Relaxed structures: RuIn2BiO8

One point defect at a time was put into RuIn2BiO8: O vacancy (next to 1 Bi, 1 In and 1 Ru); In vacancy; Ru-on-In antisite. The perfect cell has 24 atoms. Its lattice was held, and the atoms relaxed.

RuIn2BiO8 (Cmmm), spin-polarized, relaxed in r2SCAN:
{"group": "Cmmm", "cell": {"a": 6.729, "b": 6.884, "c": 6.531}, "sites": [["Bi", "2a", 0, 0, 0], ["In", "4l", 0, 0.5, 0.2555], ["O", "4g", 0.1924, 0.5, 0], ["O", "4h", 0.2199, 0.5, 0.5], ["O", "8n", 0, 0.1855, 0.2711], ["Ru", "2d", 0, 0, 0.5]]}

RuIn2BiO8 (Cmmm), spin-polarized, relaxed in PBEsol:
{"group": "Cmmm", "cell": {"a": 6.744, "b": 6.892, "c": 6.534}, "sites": [["Bi", "2a", 0, 0, 0], ["In", "4l", 0, 0.5, 0.2566], ["O", "4g", 0.1901, 0.5, 0], ["O", "4h", 0.2192, 0.5, 0.5], ["O", "8n", 0, 0.1846, 0.2758], ["Ru", "2d", 0, 0, 0.5]]}

A neutral O vacancy (next to 1 Bi, 1 In and 1 Ru) in RuIn2BiO8 (Cmmm), 24-atom cell, spin-polarized, relaxed in r2SCAN:
23
Lattice="6.7294 0 0 0 -6.8835 0 -3.3647 3.4418 -6.5315" pbc="T T T"
O -1.254 3.236 -6.495
O 1.254 3.236 -6.495
Bi 3.365 3.274 -6.427
In 0 -3.12 -4.863
In 3.365 -0.092 -4.886
O 3.365 -2.227 -4.805
O 0 -1.048 -4.803
O 3.365 2.065 -4.681
O -1.394 -3.526 -3.317
O 1.394 -3.526 -3.317
Ru 3.365 -3.439 -3.269
O 1.865 0.124 -3.284
O 4.864 0.124 -3.284
Ru 0 -0.143 -3.095
O 3.365 -1.99 -2.052
O 0 -1.402 -1.796
O 3.365 -4.562 -1.664
In 0 -3.651 -1.697
In 3.365 0.185 -1.671
O 0 -5.783 -1.621
Bi 3.365 -3.042 -0.068
O 1.276 -3.469 -0.03
O 5.454 -3.469 -0.03

A neutral O vacancy (next to 1 Bi, 1 In and 1 Ru) in RuIn2BiO8 (Cmmm), 24-atom cell, spin-polarized, relaxed in PBEsol (doubtful):
23
Lattice="6.7445 0 0 0 -6.8922 0 -3.3722 3.4461 -6.5344" pbc="T T T"
O -1.239 3.202 -6.509
O 1.239 3.202 -6.509
Bi 3.372 3.246 -6.425
In 0 -3.145 -4.87
In 3.372 -0.099 -4.921
O 3.372 -2.238 -4.786
O 0 -1.079 -4.779
O 3.372 2.059 -4.611
O -1.421 -3.523 -3.312
O 1.421 -3.523 -3.312
Ru 3.372 -3.425 -3.265
O 1.843 0.13 -3.307
O 4.902 0.13 -3.307
Ru 0 -0.156 -3.117
O 3.372 -1.972 -2.038
O 0 -1.423 -1.845
O 3.372 -4.515 -1.657
In 0 -3.68 -1.683
In 3.372 0.241 -1.678
O 0 -5.815 -1.65
O 1.296 -3.497 -0.04
O 5.448 -3.497 -0.04
Bi 3.372 -2.91 -0.021

A neutral In vacancy in RuIn2BiO8 (Cmmm), 24-atom cell, spin-polarized, relaxed in r2SCAN:
23
Lattice="6.7294 0 0 0 -6.8835 0 -3.3647 3.4418 -6.5315" pbc="T T T"
O -1.384 -3.442 -6.518
O 1.384 -3.442 -6.518
O -2.08 0 -6.521
O 2.08 0 -6.521
O 3.365 -2.169 -4.78
In 3.365 0 -4.834
O 3.365 2.169 -4.78
O 0 -1.249 -4.685
O 0 1.249 -4.685
Ru 3.365 -3.442 -3.36
Ru 0 0 -3.39
O 1.882 0 -3.247
O 4.847 0 -3.247
O 1.641 -3.442 -3.131
O 5.089 -3.442 -3.131
O 0 -5.581 -1.874
O 0 -1.303 -1.874
O 3.365 -4.761 -1.749
In 0 -3.442 -1.724
O 3.365 -2.122 -1.749
In 3.365 0 -1.547
Bi 3.365 -3.442 -0.096
Bi 0 0 -0.091

A neutral In vacancy in RuIn2BiO8 (Cmmm), 24-atom cell, spin-polarized, relaxed in PBEsol (doubtful):
23
Lattice="6.7445 0 0 0 -6.8922 0 -3.3722 3.4461 -6.5344" pbc="T T T"
O -1.369 -3.446 -6.524
O 1.369 -3.446 -6.524
O -2.104 0 -6.531
O 2.104 0 -6.531
O 3.372 -2.178 -4.762
In 3.372 0 -4.839
O 3.372 2.178 -4.762
O 0 -1.255 -4.663
O 0 1.255 -4.663
Ru 0 0 -3.38
Ru 3.372 -3.446 -3.346
O 1.89 0 -3.256
O 4.854 0 -3.256
O 1.636 -3.446 -3.139
O 5.109 -3.446 -3.139
O 0 -5.6 -1.881
O 0 -1.293 -1.881
O 3.372 -4.759 -1.771
O 3.372 -2.134 -1.771
In 0 -3.446 -1.731
In 3.372 0 -1.568
Bi 3.372 -3.446 -0.09
Bi 0 0 -0.08

A neutral Ru-on-In antisite in RuIn2BiO8 (Cmmm), 24-atom cell, spin-polarized, relaxed in r2SCAN:
24
Lattice="6.7294 0 0 0 -6.8835 0 -3.3647 3.4418 -6.5315" pbc="T T T"
Bi 3.365 -3.442 -6.502
O -1.207 -3.442 -6.371
O 1.207 -3.442 -6.371
Ru 0 -3.442 -4.848
O 0 -1.389 -4.802
In 3.365 0 -4.833
O 0 1.389 -4.802
O 3.365 -2.163 -4.747
O 3.365 2.163 -4.747
O -1.339 -3.442 -3.4
O 1.339 -3.442 -3.4
Ru 3.365 -3.442 -3.309
O 1.926 0 -3.253
O 4.803 0 -3.253
Ru 0 0 -3.222
O 0 -5.608 -1.769
O 3.365 -4.715 -1.796
O 3.365 -2.168 -1.796
O 0 -1.276 -1.769
In 0 -3.442 -1.692
In 3.365 0 -1.676
O 1.288 -3.442 -0.004
Bi 3.365 -3.442 -0.014
O 5.442 -3.442 -0.004

A neutral Ru-on-In antisite in RuIn2BiO8 (Cmmm), 24-atom cell, spin-polarized, relaxed in PBEsol (doubtful):
24
Lattice="6.7445 0 0 0 -6.8922 0 -3.3722 3.4461 -6.5344" pbc="T T T"
Bi 3.372 -3.446 -6.505
O -1.204 -3.446 -6.357
O 1.204 -3.446 -6.357
Ru 0 -3.446 -4.814
In 3.372 0 -4.846
O 3.372 -2.157 -4.731
O 0 -1.401 -4.736
O 0 1.401 -4.736
O 3.372 2.157 -4.731
O -1.415 -3.446 -3.407
O 1.415 -3.446 -3.407
Ru 3.372 -3.446 -3.303
Ru 0 0 -3.263
O 1.911 0 -3.251
O 4.833 0 -3.251
O 0 -5.614 -1.834
O 3.372 -4.725 -1.821
O 3.372 -2.167 -1.821
O 0 -1.278 -1.834
In 0 -3.446 -1.711
In 3.372 0 -1.642
O 1.272 -3.446 -0.016
Bi 3.372 -3.446 -0.024
O 5.473 -3.446 -0.016
